Relaxed structures: WTiO4

A uniaxial stress strained WTiO4 along [100]. Positive strain is tensile. Indices refer to the conventional cell of the ordered crystal (Pnc2). The atoms and the rest of the lattice relaxed, so that the only stress is the imposed one.

WTiO4 (Pnc2), -0.8% uniaxial strain along [100], relaxed in PBEsol (Quantum ESPRESSO):
{"group": "Pnc2", "cell": {"a": 4.901, "b": 4.634, "c": 5.631}, "sites": [["O", "4c", 0.1528, 0.2413, 0.8732], ["O", "4c", 0.3357, 0.7336, 0.6334], ["Ti", "2b", 0.5, 0, 0.8538], ["W", "2a", 0, 0, 0.1329]]}

WTiO4 (Pnc2), -1.6% uniaxial strain along [100], relaxed in PBEsol (Quantum ESPRESSO):
{"group": "Pnc2", "cell": {"a": 4.862, "b": 4.65, "c": 5.64}, "sites": [["O", "4c", 0.152, 0.2417, 0.874], ["O", "4c", 0.3372, 0.734, 0.6326], ["Ti", "2b", 0.5, 0, 0.8532], ["W", "2a", 0, 0, 0.1336]]}

WTiO4 (Pnc2), -2.4% uniaxial strain along [100], relaxed in PBEsol (Quantum ESPRESSO):
{"group": "Pnc2", "cell": {"a": 4.822, "b": 4.665, "c": 5.649}, "sites": [["O", "4c", 0.1511, 0.242, 0.8747], ["O", "4c", 0.3387, 0.7343, 0.6318], ["Ti", "2b", 0.5, 0, 0.8526], ["W", "2a", 0, 0, 0.1344]]}

WTiO4 (Pnc2), -2.4% uniaxial strain along [100], other dimensions held, relaxed in PBEsol (Quantum ESPRESSO):
{"group": "Pnc2", "cell": {"a": 4.822, "b": 4.617, "c": 5.624}, "sites": [["O", "4c", 0.1528, 0.2436, 0.8756], ["O", "4c", 0.3381, 0.7366, 0.6304], ["Ti", "2b", 0.5, 0, 0.8541], ["W", "2a", 0, 0, 0.134]]}
